Relaxed structures from a DFT study of Se on O's site in TiO2 (P42/mnm)

They can include metastable forms and reference structures, such as a clean host or a free molecule. Learned potentials proposed many of the starting structures, and made any amorphous part.

A periodic cell (O51SeTi26, charge +5, net moment 1 μB), relaxed in HSE06:
78
Lattice="9.1927 0 -2.9531 0 4.5963 -8.8593 4.5963 9.1927 0" pbc="T T T"
O 8.322 5.453 -10.382
O 10.094 8.242 -10.388
Ti 7.12 6.853 -10.338
O 8.259 10.045 -10.298
O 10.14 12.847 -10.329
Ti 11.461 11.421 -10.191
O 5.802 6.12 -8.977
Ti 9.321 4.549 -8.881
O 10.617 6.03 -8.894
Ti 4.68 4.446 -8.817
O 7.802 7.739 -8.848
O 3.385 7.761 -8.81
Ti 9.214 9.14 -8.832
Ti 4.6 9.427 -8.784
O 10.562 10.556 -8.815
O 5.989 10.668 -8.845
O 7.833 12.336 -8.842
O 12.385 12.323 -8.847
O 8.22 5.445 -7.455
O 0.927 3.729 -7.422
O 3.653 5.471 -7.405
Ti 6.774 6.978 -7.402
O 10.06 8.275 -7.364
O 5.533 8.384 -7.351
O 12.854 10.048 -7.354
O 8.272 10.057 -7.387
Ti 6.942 11.512 -7.393
O 5.509 3.716 -7.341
Ti 11.331 6.857 -7.321
O 3.688 10.074 -7.324
Ti 11.529 11.446 -7.322
Ti 2.489 7.071 -7.2
Ti 8.963 4.632 -6.022
O 3.207 3.195 -5.877
O 7.742 3.156 -5.873
Ti 4.577 4.691 -5.94
O 10.508 5.949 -5.902
O 5.963 6.042 -5.922
O 7.763 7.769 -5.927
Ti 9.117 9.245 -5.896
O 6.024 10.65 -5.855
O 10.54 10.599 -5.879
O 3.226 7.809 -5.832
Ti 4.756 9.281 -5.819
O 9.985 3.643 -4.458
Ti 6.923 6.913 -4.473
Ti 2.406 2.378 -4.436
Ti 6.694 2.354 -4.396
O 0.904 3.744 -4.426
O 5.499 3.779 -4.434
O 3.657 5.506 -4.438
O 8.255 5.474 -4.439
Ti 11.323 6.717 -4.4
O 5.493 8.326 -4.382
O 10.085 8.271 -4.439
O 8.257 10.047 -4.403
O 12.805 10.011 -4.374
O 1.212 1.47 -2.954
O 7.763 3.154 -2.973
Ti 4.61 4.829 -3.01
O 7.817 7.738 -2.954
Ti 13.526 8.925 -2.978
Ti 4.373 9.041 -2.952
Ti 9.242 9.028 -2.987
O 3.377 3.154 -2.946
Ti 9.065 4.668 -2.864
O 10.525 5.932 -2.938
O 5.986 6.067 -2.932
O 3.131 7.709 -2.929
O 12.321 7.658 -2.944
O 5.79 1.512 -2.825
O 3.663 0.675 -1.457
O 5.488 3.765 -1.46
O 3.66 5.499 -1.462
Ti 6.876 6.998 -1.483
Se 1.354 2.067 -1.388
Ti 4.181 2.416 -1.448
O 5.501 8.354 -1.443

A periodic cell (O51SeTi26, charge +3, net moment 1 μB), relaxed in HSE06:
78
Lattice="9.1927 0 -2.9531 0 4.5963 -8.8593 4.5963 9.1927 0" pbc="T T T"
O 10.227 12.964 -10.369
O 10.119 8.226 -10.345
O 8.325 10.036 -10.318
Ti 11.487 11.351 -10.274
O 8.175 5.534 -10.208
Ti 6.861 7.121 -10.246
Se 1.01 4.999 -9.115
Ti 9.266 4.574 -8.901
Ti 4.76 4.666 -8.897
O 10.634 6.038 -8.889
O 3.154 7.719 -8.859
O 6.008 10.612 -8.871
O 12.396 12.347 -8.874
O 7.833 12.366 -8.873
O 5.979 6.078 -8.837
O 7.807 7.822 -8.82
Ti 9.218 9.137 -8.812
Ti 4.635 9.266 -8.841
O 10.594 10.571 -8.843
O 5.529 3.752 -7.411
O 3.699 5.498 -7.394
O 8.308 5.493 -7.351
O 5.501 8.31 -7.396
O 10.121 8.294 -7.351
O 3.699 10.042 -7.371
O 8.339 10.048 -7.38
O 12.913 10.097 -7.395
Ti 11.526 11.521 -7.42
Ti 6.967 11.554 -7.404
Ti 6.948 6.844 -7.299
Ti 11.434 6.87 -7.327
O 1.022 3.629 -7.158
Ti 2.5 7.043 -7.21
Ti 4.509 4.568 -5.967
O 3.289 3.159 -5.905
O 7.785 3.218 -5.934
Ti 9.142 4.589 -5.928
O 6.018 6.022 -5.893
O 10.577 5.978 -5.897
O 7.817 7.78 -5.87
Ti 4.78 9.21 -5.918
Ti 9.245 9.302 -5.891
O 6.068 10.556 -5.905
O 10.531 10.692 -5.934
O 3.252 7.815 -5.832
O 12.682 10.097 -4.61
Ti 6.796 2.495 -4.497
Ti 6.95 6.864 -4.457
Ti 2.22 2.284 -4.424
O 10.113 3.649 -4.417
O 0.909 3.709 -4.421
O 5.498 3.779 -4.412
O 8.299 5.442 -4.42
O 3.688 5.504 -4.447
Ti 11.384 6.799 -4.405
O 5.513 8.308 -4.421
O 10.235 8.353 -4.378
O 8.334 10.065 -4.409
Ti 4.485 9.148 -3.054
O 1.447 1.461 -2.975
O 3.249 3.222 -3.018
O 7.802 3.184 -2.953
Ti 9.248 4.479 -2.97
Ti 4.603 4.79 -2.979
O 7.887 7.721 -2.962
Ti 9.077 9.135 -2.953
O 6.126 1.377 -2.949
O 10.563 5.96 -2.933
O 5.986 6.058 -2.916
O 12.421 7.629 -2.949
O 3.229 7.723 -2.946
Ti 12.255 9.401 -2.947
Ti 2.472 2.446 -1.62
O 5.695 8.447 -1.562
O 3.734 0.895 -1.497
O 5.476 3.741 -1.483
O 3.66 5.453 -1.464
Ti 7.049 6.784 -1.446

A periodic cell (O51SeTi26, charge +1, net moment 1 μB), relaxed in HSE06:
78
Lattice="9.1927 0 -2.9531 0 4.5963 -8.8593 4.5963 9.1927 0" pbc="T T T"
Ti 6.934 6.824 -10.368
O 8.2 5.384 -10.319
O 10.134 8.349 -10.317
O 8.27 10.075 -10.345
Ti 11.393 11.347 -10.253
O 10.035 12.886 -10.329
Ti 4.676 4.618 -8.883
Ti 9.275 4.742 -8.856
O 5.978 6.013 -8.862
Se 1.181 6.073 -8.889
O 3.266 7.849 -8.865
O 7.786 7.763 -8.891
Ti 9.206 9.068 -8.878
Ti 4.711 9.271 -8.881
O 6.004 10.615 -8.877
O 12.318 12.325 -8.879
O 7.77 12.428 -8.875
O 10.625 6.022 -8.849
O 10.547 10.57 -8.807
Ti 4.407 13.33 -8.83
O 5.485 3.731 -7.396
O 8.279 5.486 -7.408
O 3.721 5.572 -7.387
Ti 6.89 6.888 -7.379
O 5.476 8.309 -7.376
O 10.054 8.284 -7.378
O 3.678 10.074 -7.38
O 8.273 10.086 -7.395
O 12.917 10.114 -7.355
Ti 7.009 11.508 -7.401
Ti 11.526 11.547 -7.414
O 5.426 12.821 -7.38
Ti 11.493 6.894 -7.323
Ti 2.635 7.08 -7.268
O 3.192 3.224 -5.964
O 7.783 3.169 -5.897
Ti 9.137 4.517 -5.899
Ti 4.584 4.552 -5.872
O 6.003 6.019 -5.92
O 10.55 5.979 -5.936
O 7.769 7.787 -5.924
Ti 4.661 9.278 -5.892
Ti 9.191 9.26 -5.919
O 6.008 10.605 -5.941
O 10.554 10.602 -5.912
O 3.22 7.888 -5.748
O 0.851 3.69 -4.462
O 5.512 3.736 -4.454
O 10.13 3.761 -4.472
O 3.727 5.526 -4.456
Ti 11.395 6.767 -4.476
Ti 6.868 6.935 -4.497
O 12.788 9.987 -4.465
Ti 6.889 2.181 -4.434
Ti 2.195 2.275 -4.431
O 8.265 5.466 -4.436
O 5.5 8.317 -4.424
O 10.041 8.279 -4.441
O 8.282 10.079 -4.445
O 3.227 3.269 -3.15
O 1.432 1.433 -2.989
O 5.972 1.4 -2.967
O 7.824 3.114 -2.959
Ti 9.161 4.604 -2.991
Ti 4.707 4.683 -2.981
O 10.514 5.949 -2.953
O 6.011 6.022 -2.963
O 7.779 7.805 -2.953
Ti 9.182 9.147 -3.012
O 3.154 7.749 -2.918
O 12.181 7.673 -2.948
Ti 4.591 9.229 -2.935
Ti 2.643 2.509 -1.61
O 3.721 0.974 -1.492
O 5.475 3.708 -1.508
O 3.677 5.473 -1.489
Ti 6.988 6.885 -1.502
O 5.425 8.229 -1.471

A periodic cell (O51SeTi26, charge +5, net moment 1 μB), relaxed in DD-RSH-CAM:
78
Lattice="9.1927 0 -2.9531 0 4.5963 -8.8593 4.5963 9.1927 0" pbc="T T T"
O 8.324 5.444 -10.388
O 10.096 8.246 -10.384
Ti 7.115 6.832 -10.339
O 8.267 10.046 -10.302
O 10.126 12.838 -10.325
Ti 11.452 11.418 -10.198
O 5.808 6.121 -8.981
Ti 9.315 4.552 -8.877
O 10.624 6.028 -8.895
O 7.797 7.74 -8.855
Ti 4.67 4.448 -8.817
O 3.394 7.76 -8.804
Ti 9.209 9.143 -8.83
Ti 4.605 9.423 -8.778
O 10.564 10.555 -8.814
O 5.995 10.666 -8.843
O 7.823 12.341 -8.843
O 12.374 12.319 -8.847
O 8.23 5.451 -7.456
O 0.91 3.718 -7.421
O 3.665 5.477 -7.399
Ti 6.781 6.992 -7.4
O 10.055 8.275 -7.366
O 8.28 10.059 -7.384
Ti 6.943 11.508 -7.387
O 5.501 3.715 -7.344
Ti 11.339 6.857 -7.328
O 5.532 8.391 -7.345
O 12.857 10.049 -7.348
O 3.695 10.084 -7.325
Ti 11.524 11.448 -7.327
Ti 2.491 7.069 -7.2
Ti 8.968 4.64 -6.023
O 3.203 3.197 -5.879
O 7.736 3.164 -5.878
Ti 4.586 4.691 -5.938
O 5.967 6.045 -5.925
O 10.514 5.953 -5.904
O 7.755 7.775 -5.925
Ti 9.134 9.241 -5.894
O 6.033 10.649 -5.851
O 10.546 10.6 -5.873
O 3.221 7.812 -5.832
Ti 4.748 9.29 -5.816
O 9.966 3.637 -4.469
Ti 6.917 6.912 -4.472
Ti 2.413 2.375 -4.441
Ti 6.7 2.369 -4.399
O 0.9 3.744 -4.427
O 5.498 3.785 -4.432
O 3.666 5.508 -4.436
O 8.258 5.475 -4.438
Ti 11.328 6.723 -4.402
O 5.484 8.327 -4.383
O 10.073 8.264 -4.435
O 8.267 10.049 -4.404
O 12.819 10.003 -4.375
O 1.211 1.476 -2.956
O 7.76 3.153 -2.965
Ti 4.609 4.825 -3.006
O 7.81 7.74 -2.953
Ti 13.527 8.913 -2.976
Ti 4.373 9.036 -2.952
Ti 9.233 9.03 -2.983
O 3.384 3.149 -2.944
Ti 9.072 4.664 -2.866
O 10.527 5.928 -2.944
O 5.989 6.064 -2.935
O 3.122 7.708 -2.931
O 12.306 7.656 -2.942
O 5.802 1.513 -2.828
O 3.684 0.68 -1.459
O 5.475 3.767 -1.46
O 3.67 5.505 -1.459
Ti 6.874 6.985 -1.483
Se 1.346 2.074 -1.399
Ti 4.183 2.42 -1.442
O 5.486 8.333 -1.445

A periodic cell (O51SeTi26, charge +3, net moment 1 μB), relaxed in DD-RSH-CAM:
78
Lattice="9.1927 0 -2.9531 0 4.5963 -8.8593 4.5963 9.1927 0" pbc="T T T"
O 10.192 12.95 -10.359
O 10.118 8.234 -10.34
O 8.332 10.035 -10.316
Ti 11.478 11.35 -10.274
O 8.183 5.536 -10.199
Ti 6.861 7.114 -10.243
Se 1.031 4.968 -9.123
Ti 9.268 4.572 -8.89
Ti 4.744 4.677 -8.895
O 10.642 6.038 -8.885
O 3.146 7.713 -8.859
O 6.015 10.61 -8.87
O 12.384 12.345 -8.878
O 7.82 12.362 -8.874
O 5.985 6.077 -8.837
O 7.8 7.823 -8.821
Ti 9.223 9.135 -8.806
Ti 4.642 9.269 -8.841
O 10.598 10.571 -8.841
O 5.517 3.753 -7.413
O 3.706 5.503 -7.388
O 8.313 5.494 -7.351
O 5.493 8.318 -7.392
O 10.117 8.29 -7.351
O 8.344 10.049 -7.378
O 3.705 10.052 -7.376
O 12.916 10.104 -7.396
Ti 6.967 11.545 -7.395
Ti 11.51 11.529 -7.42
Ti 6.949 6.851 -7.302
Ti 11.443 6.872 -7.33
Ti 2.494 7.046 -7.212
O 1.026 3.622 -7.142
Ti 4.518 4.572 -5.96
O 3.285 3.162 -5.903
O 7.775 3.224 -5.936
Ti 9.147 4.59 -5.926
O 6.025 6.022 -5.895
O 10.583 5.978 -5.904
O 7.806 7.778 -5.871
Ti 4.767 9.219 -5.917
Ti 9.242 9.294 -5.889
O 6.073 10.558 -5.897
O 10.536 10.693 -5.931
O 3.246 7.818 -5.835
O 12.687 10.107 -4.617
Ti 6.804 2.494 -4.503
Ti 6.94 6.863 -4.459
Ti 2.235 2.288 -4.425
O 0.902 3.706 -4.418
O 10.11 3.655 -4.419
O 5.493 3.775 -4.413
O 8.307 5.444 -4.42
O 3.7 5.506 -4.442
Ti 11.389 6.791 -4.419
O 5.503 8.312 -4.423
O 10.205 8.336 -4.388
O 8.342 10.064 -4.407
Ti 4.484 9.156 -3.059
O 1.455 1.467 -2.976
O 3.244 3.23 -3.013
O 7.795 3.189 -2.95
Ti 9.245 4.485 -2.969
Ti 4.609 4.776 -2.978
O 7.874 7.719 -2.962
Ti 9.081 9.116 -2.955
Ti 12.295 9.421 -2.951
O 6.153 1.362 -2.949
O 5.998 6.048 -2.92
O 10.572 5.954 -2.94
O 12.373 7.643 -2.947
O 3.219 7.735 -2.945
Ti 2.467 2.444 -1.621
O 5.692 8.437 -1.579
O 3.745 0.901 -1.506
O 5.475 3.743 -1.479
O 3.674 5.461 -1.464
Ti 7.053 6.774 -1.45

A periodic cell (O51SeTi26, charge +1, net moment 1 μB), relaxed in DD-RSH-CAM:
78
Lattice="9.1927 0 -2.9531 0 4.5963 -8.8593 4.5963 9.1927 0" pbc="T T T"
Ti 6.927 6.828 -10.366
O 8.201 5.383 -10.314
O 10.129 8.356 -10.315
O 8.271 10.074 -10.347
Ti 11.395 11.352 -10.251
O 10.032 12.889 -10.328
Ti 4.671 4.62 -8.881
Ti 9.275 4.735 -8.858
O 5.982 6.013 -8.863
Se 1.179 6.073 -8.89
O 3.268 7.842 -8.866
O 7.786 7.758 -8.89
Ti 9.196 9.083 -8.875
Ti 4.701 9.265 -8.88
O 6.007 10.614 -8.877
O 12.311 12.315 -8.875
O 7.769 12.421 -8.875
O 10.63 6.025 -8.844
O 10.549 10.568 -8.81
Ti 4.388 13.342 -8.831
O 5.48 3.734 -7.397
O 8.286 5.483 -7.41
O 3.728 5.574 -7.385
Ti 6.891 6.889 -7.38
O 5.478 8.314 -7.378
O 10.052 8.289 -7.38
O 3.682 10.068 -7.378
O 8.277 10.085 -7.392
O 12.921 10.109 -7.356
Ti 6.998 11.502 -7.404
Ti 11.518 11.534 -7.409
O 5.418 12.824 -7.387
Ti 11.49 6.895 -7.326
Ti 2.63 7.083 -7.265
O 3.189 3.221 -5.968
O 7.782 3.165 -5.901
Ti 9.138 4.523 -5.902
Ti 4.586 4.558 -5.878
O 6.009 6.022 -5.919
O 10.556 5.979 -5.935
O 7.767 7.784 -5.924
Ti 9.193 9.249 -5.917
Ti 4.663 9.275 -5.888
O 6.012 10.608 -5.938
O 10.558 10.603 -5.909
O 3.225 7.88 -5.752
O 0.853 3.695 -4.463
O 5.506 3.739 -4.454
O 10.127 3.767 -4.472
O 3.731 5.523 -4.453
Ti 11.395 6.771 -4.476
Ti 6.874 6.932 -4.49
O 12.788 9.986 -4.469
Ti 6.891 2.193 -4.434
Ti 2.208 2.282 -4.44
O 8.27 5.465 -4.438
O 5.501 8.321 -4.423
O 10.04 8.281 -4.438
O 8.289 10.076 -4.446
O 3.23 3.266 -3.142
O 1.439 1.439 -2.997
O 5.98 1.398 -2.968
O 7.82 3.115 -2.958
Ti 9.169 4.605 -2.987
Ti 4.702 4.684 -2.985
O 6.015 6.024 -2.965
O 10.516 5.95 -2.953
O 7.776 7.802 -2.95
Ti 9.18 9.152 -3.006
O 3.15 7.745 -2.919
O 12.186 7.657 -2.946
Ti 4.595 9.227 -2.935
Ti 2.636 2.505 -1.615
O 3.729 0.976 -1.495
O 5.475 3.714 -1.507
O 3.682 5.471 -1.489
Ti 6.975 6.883 -1.499
O 5.414 8.229 -1.466

A periodic cell (O51SeTi26, charge +6), relaxed in HSE06:
78
Lattice="9.1927 0 -2.9531 0 4.5963 -8.8593 4.5963 9.1927 0" pbc="T T T"
O 8.3 5.585 -10.462
O 10.12 8.197 -10.397
O 8.366 10.034 -10.377
O 10.051 12.928 -10.355
Ti 6.664 6.933 -10.262
Ti 11.348 11.588 -10.284
Ti 9.348 4.555 -8.883
O 5.997 6.015 -8.862
O 3.156 7.771 -8.871
O 7.775 7.793 -8.904
Ti 9.265 9.045 -8.907
O 6.083 10.605 -8.88
O 10.641 10.556 -8.879
Ti 4.781 11.97 -8.9
O 7.865 12.387 -8.898
O 12.375 12.432 -8.901
Ti 4.575 4.62 -8.843
Ti 4.599 9.031 -8.811
O 3.851 10.263 -7.49
Ti 11.565 11.496 -7.457
O 5.493 3.734 -7.393
O 3.693 5.522 -7.405
O 8.353 5.488 -7.445
Ti 7.033 6.868 -7.393
O 10.082 8.247 -7.401
O 5.476 8.304 -7.371
O 8.365 10.061 -7.437
O 12.979 10.145 -7.368
Ti 7.197 11.484 -7.374
O 5.531 12.783 -7.429
Ti 11.468 6.853 -7.296
Ti 2.512 7.046 -7.184
O 1.468 5.999 -5.966
Ti 4.663 9.373 -5.951
O 10.585 10.595 -5.964
O 3.252 3.221 -5.891
O 7.758 3.205 -5.924
Ti 9.092 4.518 -5.925
Ti 4.661 4.636 -5.944
O 6.041 6.024 -5.937
O 10.631 5.97 -5.901
O 7.812 7.798 -5.935
Ti 9.194 9.164 -5.935
O 6.095 10.595 -5.944
O 3.234 7.905 -5.849
Ti 2.297 2.261 -4.495
Ti 6.616 2.336 -4.549
O 0.899 3.691 -4.493
O 8.326 5.47 -4.457
Ti 6.882 6.919 -4.497
Ti 11.373 6.989 -4.472
O 8.313 10.117 -4.468
O 8.281 0.989 -4.368
O 10.097 3.644 -4.445
O 5.518 3.793 -4.411
O 3.75 5.584 -4.446
O 5.528 8.34 -4.422
O 10.067 8.33 -4.443
O 5.947 1.475 -2.971
Se 9.061 1.615 -2.993
O 7.996 3.011 -2.985
O 3.236 3.319 -3.031
Ti 9.326 4.731 -3.029
O 6.086 6.024 -2.982
O 10.634 5.98 -2.969
O 7.847 7.808 -3.009
O 3.18 7.854 -2.955
O 12.226 7.859 -2.958
Ti 4.677 9.137 -3.001
Ti 9.149 9.29 -2.963
O 1.47 1.438 -2.93
Ti 4.61 4.879 -2.942
Ti 2.478 2.48 -1.697
Ti 7.169 6.867 -1.578
O 3.675 0.944 -1.469
O 5.464 3.748 -1.521
O 5.528 8.196 -1.487
O 3.857 5.737 -1.38

A periodic cell (O51SeTi26, charge +5, atomic moments summing to 0.8 μB), relaxed in HSE06:
78
Lattice="9.1927 0 -2.9531 0 4.5963 -8.8593 4.5963 9.1927 0" pbc="T T T"
O 8.321 5.456 -10.382
O 10.092 8.237 -10.392
Ti 7.116 6.862 -10.338
O 8.253 10.046 -10.296
O 10.145 12.853 -10.33
Ti 11.463 11.422 -10.197
O 5.798 6.122 -8.978
Ti 9.315 4.551 -8.88
O 10.613 6.028 -8.897
Ti 4.679 4.447 -8.816
O 7.806 7.741 -8.844
O 3.378 7.76 -8.811
Ti 9.213 9.143 -8.835
Ti 4.602 9.423 -8.785
O 10.559 10.558 -8.816
O 5.986 10.672 -8.845
O 7.84 12.332 -8.839
O 12.392 12.328 -8.848
O 8.216 5.448 -7.457
O 0.932 3.733 -7.426
O 3.646 5.469 -7.412
Ti 6.777 6.968 -7.403
O 10.062 8.277 -7.363
O 5.533 8.38 -7.354
O 8.268 10.056 -7.39
O 12.854 10.05 -7.355
Ti 6.94 11.512 -7.387
O 5.515 3.715 -7.339
Ti 11.336 6.859 -7.324
O 3.684 10.073 -7.322
Ti 11.528 11.449 -7.324
Ti 2.483 7.066 -7.207
Ti 8.969 4.63 -6.019
O 3.21 3.196 -5.876
O 7.746 3.156 -5.869
Ti 4.572 4.686 -5.939
O 10.506 5.947 -5.903
O 5.957 6.04 -5.92
O 7.766 7.77 -5.93
Ti 9.115 9.242 -5.897
O 6.021 10.649 -5.855
O 10.537 10.598 -5.883
O 3.229 7.81 -5.829
Ti 4.75 9.275 -5.822
O 9.991 3.644 -4.456
Ti 6.92 6.913 -4.473
Ti 6.696 2.347 -4.397
Ti 2.4 2.375 -4.43
O 0.907 3.74 -4.421
O 5.498 3.778 -4.432
O 3.653 5.508 -4.44
O 8.254 5.474 -4.439
Ti 11.324 6.72 -4.401
O 5.497 8.325 -4.378
O 10.091 8.272 -4.443
O 8.253 10.047 -4.4
O 12.802 10.02 -4.374
O 1.214 1.47 -2.95
O 7.764 3.157 -2.978
Ti 4.609 4.825 -3.008
O 7.824 7.734 -2.956
Ti 13.535 8.933 -2.977
Ti 4.379 9.045 -2.951
Ti 9.242 9.031 -2.987
O 3.372 3.156 -2.945
Ti 9.066 4.666 -2.868
O 10.524 5.934 -2.933
O 5.984 6.07 -2.931
O 3.134 7.707 -2.927
O 12.325 7.657 -2.946
O 5.784 1.516 -2.823
O 3.647 0.667 -1.457
O 5.498 3.769 -1.46
O 3.657 5.494 -1.461
Ti 6.881 6.996 -1.482
Se 1.362 2.063 -1.377
Ti 4.185 2.409 -1.449
O 5.509 8.363 -1.444

A periodic cell (O51SeTi26, charge +4), relaxed in HSE06:
78
Lattice="9.1927 0 -2.9531 0 4.5963 -8.8593 4.5963 9.1927 0" pbc="T T T"
O 8.293 5.465 -10.367
O 10.087 8.236 -10.369
Ti 7.049 6.866 -10.329
O 8.259 10.041 -10.302
O 10.155 12.844 -10.329
Ti 11.487 11.418 -10.201
Ti 9.295 4.573 -8.875
O 10.602 6.02 -8.87
O 5.821 6.088 -8.932
O 7.784 7.747 -8.852
Ti 9.197 9.153 -8.852
Ti 4.703 4.448 -8.818
Ti 4.623 9.396 -8.78
O 10.562 10.556 -8.82
O 5.995 10.66 -8.844
O 7.844 12.328 -8.837
O 12.387 12.334 -8.839
O 3.387 7.786 -8.722
O 0.929 3.75 -7.42
O 8.231 5.447 -7.425
O 3.637 5.456 -7.403
Ti 6.794 6.939 -7.395
O 10.054 8.275 -7.363
O 8.26 10.059 -7.385
O 12.856 10.052 -7.355
Ti 6.929 11.541 -7.383
O 5.512 3.705 -7.332
Ti 11.338 6.876 -7.296
O 5.554 8.376 -7.339
O 3.701 10.082 -7.319
Ti 11.522 11.44 -7.322
Ti 2.47 7.054 -7.187
Ti 9.006 4.587 -5.992
O 7.746 3.147 -5.871
O 3.203 3.189 -5.871
Ti 4.556 4.674 -5.932
O 10.522 5.944 -5.89
O 5.956 6.037 -5.915
O 7.776 7.759 -5.917
Ti 9.104 9.243 -5.91
O 6.008 10.644 -5.869
O 10.523 10.599 -5.886
O 3.227 7.814 -5.821
Ti 4.751 9.255 -5.825
Ti 6.92 6.905 -4.467
Ti 2.363 2.341 -4.424
Ti 6.698 2.341 -4.393
O 9.974 3.642 -4.423
O 0.895 3.721 -4.423
O 5.513 3.783 -4.441
O 3.664 5.522 -4.443
O 8.26 5.47 -4.434
Ti 11.352 6.731 -4.389
O 5.504 8.321 -4.376
O 10.097 8.268 -4.443
O 8.24 10.028 -4.398
O 12.755 9.994 -4.389
O 3.375 3.2 -3.043
O 7.739 3.156 -2.959
Ti 4.61 4.814 -3.012
O 7.827 7.728 -2.953
Ti 9.256 9.024 -2.992
Ti 13.54 8.989 -2.989
O 1.211 1.457 -2.925
Ti 9.086 4.642 -2.894
O 10.535 5.937 -2.927
O 5.996 6.053 -2.925
O 3.142 7.711 -2.925
O 12.345 7.676 -2.94
Ti 4.396 9.079 -2.937
O 5.776 1.501 -2.844
Ti 3.999 2.416 -1.469
O 5.427 3.729 -1.454
O 3.659 5.487 -1.454
Ti 6.882 6.987 -1.477
O 3.663 0.635 -1.449
O 5.498 8.342 -1.444
Se 1.508 2.072 -1.338

A periodic cell (O51SeTi26, charge +3, atomic moments summing to 0.8 μB), relaxed in HSE06:
78
Lattice="9.1927 0 -2.9531 0 4.5963 -8.8593 4.5963 9.1927 0" pbc="T T T"
O 10.249 12.976 -10.384
O 10.118 8.225 -10.346
O 8.322 10.038 -10.317
Ti 11.49 11.352 -10.281
O 8.174 5.538 -10.204
Ti 6.863 7.121 -10.246
Se 0.999 5.007 -9.095
Ti 9.26 4.574 -8.9
Ti 4.761 4.654 -8.895
O 10.628 6.034 -8.888
O 3.16 7.719 -8.857
O 6.005 10.613 -8.868
O 12.405 12.343 -8.877
O 7.844 12.37 -8.873
O 5.977 6.082 -8.837
O 7.81 7.821 -8.814
Ti 9.22 9.14 -8.815
Ti 4.632 9.257 -8.839
O 10.59 10.576 -8.845
O 5.534 3.75 -7.408
O 3.697 5.49 -7.403
O 8.306 5.49 -7.36
O 5.504 8.305 -7.395
O 10.128 8.294 -7.35
O 3.695 10.034 -7.368
O 8.334 10.048 -7.38
O 12.909 10.095 -7.396
Ti 6.97 11.545 -7.403
Ti 11.528 11.514 -7.417
Ti 6.945 6.849 -7.303
Ti 11.441 6.873 -7.324
O 1.026 3.638 -7.18
Ti 2.493 7.035 -7.216
Ti 4.519 4.574 -5.965
O 3.291 3.154 -5.902
O 7.79 3.217 -5.937
Ti 9.146 4.589 -5.927
O 6.013 6.021 -5.893
O 10.569 5.979 -5.9
O 7.827 7.778 -5.867
Ti 4.772 9.205 -5.913
Ti 9.245 9.289 -5.897
O 6.061 10.561 -5.908
O 10.528 10.696 -5.935
O 3.254 7.811 -5.83
O 12.677 10.104 -4.614
Ti 6.798 2.499 -4.495
O 3.683 5.503 -4.451
Ti 6.949 6.863 -4.453
Ti 2.227 2.285 -4.429
O 0.912 3.708 -4.424
O 10.109 3.651 -4.42
O 5.496 3.787 -4.41
O 8.296 5.442 -4.419
Ti 11.393 6.794 -4.416
O 5.522 8.309 -4.414
O 10.254 8.369 -4.37
O 8.327 10.066 -4.415
O 1.434 1.454 -2.972
O 3.249 3.218 -3.018
O 7.807 3.181 -2.953
Ti 9.242 4.488 -2.966
Ti 4.594 4.785 -2.977
O 12.441 7.609 -2.954
O 7.89 7.722 -2.959
Ti 4.496 9.158 -3.042
Ti 9.078 9.15 -2.955
Ti 12.244 9.396 -2.951
O 6.11 1.39 -2.948
O 10.558 5.963 -2.938
O 5.979 6.065 -2.915
O 3.237 7.723 -2.943
Ti 2.461 2.439 -1.614
O 3.727 0.888 -1.488
O 5.474 3.745 -1.486
O 3.654 5.448 -1.46
O 5.699 8.449 -1.548
Ti 7.036 6.792 -1.445

A periodic cell (O51SeTi26, charge +2), relaxed in HSE06:
78
Lattice="9.1927 0 -2.9531 0 4.5963 -8.8593 4.5963 9.1927 0" pbc="T T T"
O 10.103 8.195 -10.358
O 8.325 10.057 -10.326
Ti 11.469 11.379 -10.279
O 10.139 12.895 -10.328
O 8.226 5.575 -10.152
Ti 6.849 7.095 -10.241
Ti 4.726 4.631 -8.886
Ti 9.286 4.574 -8.893
O 10.654 5.999 -8.859
O 6.002 10.608 -8.889
O 10.603 10.552 -8.851
O 12.363 12.362 -8.868
O 5.986 6.059 -8.845
O 3.162 7.742 -8.843
O 7.786 7.83 -8.82
Ti 9.199 9.148 -8.809
Ti 4.627 9.27 -8.84
O 7.82 12.39 -8.847
O 5.526 3.74 -7.407
O 3.748 5.524 -7.372
O 5.484 8.294 -7.403
O 10.118 8.288 -7.356
O 8.321 10.042 -7.403
O 3.714 10.074 -7.375
O 12.92 10.098 -7.404
Ti 11.547 11.489 -7.422
Ti 6.899 11.557 -7.385
O 8.3 5.502 -7.347
Ti 6.924 6.842 -7.306
Ti 11.463 6.9 -7.315
Ti 2.489 6.993 -7.21
O 5.521 12.716 -7.129
Ti 4.537 4.549 -5.96
O 3.275 3.175 -5.932
O 7.769 3.226 -5.93
Ti 9.142 4.595 -5.935
O 6.024 6.007 -5.885
O 10.576 5.981 -5.904
O 7.793 7.796 -5.875
Ti 4.77 9.217 -5.916
Ti 9.199 9.276 -5.897
O 6.099 10.509 -5.892
O 10.506 10.69 -5.947
O 3.235 7.821 -5.837
O 12.671 10.111 -4.704
Ti 6.784 2.456 -4.517
Ti 2.259 2.291 -4.399
O 0.897 3.706 -4.398
O 10.116 3.685 -4.428
O 5.495 3.768 -4.394
O 3.703 5.516 -4.449
O 8.287 5.453 -4.405
Ti 6.949 6.849 -4.442
Ti 11.37 6.83 -4.424
O 5.505 8.286 -4.425
O 10.147 8.3 -4.44
O 8.36 10.096 -4.396
Ti 7.924 0.299 -2.971
O 1.427 1.436 -3.033
O 7.813 3.149 -2.964
O 3.24 3.236 -3.048
Ti 4.578 4.784 -2.974
O 7.87 7.748 -2.96
O 12.377 7.708 -2.953
Ti 4.563 9.165 -3.03
O 6.22 1.281 -2.945
Ti 9.229 4.483 -2.947
O 10.575 5.961 -2.936
O 5.971 6.085 -2.897
O 3.247 7.719 -2.925
Ti 9.12 9.144 -2.947
Ti 2.441 2.482 -1.571
O 3.767 0.927 -1.517
O 5.466 3.725 -1.496
O 3.653 5.455 -1.453
O 5.722 8.534 -1.491
Ti 7.03 6.841 -1.437
Se 1.191 0.676 -0.28
